Relaxed structures: Ge3N4

The amount of C in Ge3N4 was varied, by putting it in place of one N atom in cells of 56 and 14 atoms. In each cell the atoms and the lattice relaxed.

C substituting for N in Ge3N4 (Fd-3m), 3.12% C, spin-polarized, relaxed in PBEsol:
{"group": "R3m", "cell": {"a": 11.645, "c": 14.32}, "sites": [["C", "3a", 0, 0, 0.1174], ["Ge", "3a", 0, 0, 0.2514], ["Ge", "3a", 0, 0, 0.5002], ["Ge", "3a", 0, 0, 0.8742], ["Ge", "9b", 0.0004, 0.5002, 0.8753], ["Ge", "9b", 0.0005, 0.5003, 0.2495], ["Ge", "9b", 0.0008, 0.5004, 0.5001], ["Ge", "9b", 0.083, 0.166, 0.0407], ["Ge", "9b", 0.1667, 0.0833, 0.708], ["Ge", "18c", 0.0004, 0.2501, 0.3754], ["N", "3a", 0, 0, 0.6329], ["N", "9b", 0.0002, 0.5001, 0.6335], ["N", "9b", 0.0778, 0.1557, 0.7883], ["N", "9b", 0.0891, 0.1783, 0.2959], ["N", "9b", 0.1571, 0.0786, 0.9588], ["N", "9b", 0.1667, 0.3334, 0.4503], ["N", "9b", 0.1778, 0.0889, 0.4559], ["N", "18c", 0.0105, 0.2564, 0.1227], ["N", "18c", 0.0888, 0.4113, 0.2944]]}

C substituting for N in Ge3N4 (Fd-3m), 12.5% C, relaxed in PBEsol:
14
Lattice="4.1165 4.1165 0 -4.1664 4.1664 -0.0499 4.1664 -0.0499 4.1664" pbc="T T T"
Ge -0.021 4.137 -0.021
C 0.942 7.291 0.942
Ge 1.022 1.02 1.022
Ge 3.097 3.094 1.022
N 3.143 5.09 0.953
N 1.099 3.017 1.099
N -1.123 5.239 1.065
Ge 2.048 6.185 2.048
N 3.043 3.002 3.043
N 5.231 5.19 3.043
Ge 3.118 0.998 3.118
Ge 1.022 3.094 3.097
N 0.953 5.09 3.143
N 3.143 7.28 3.143
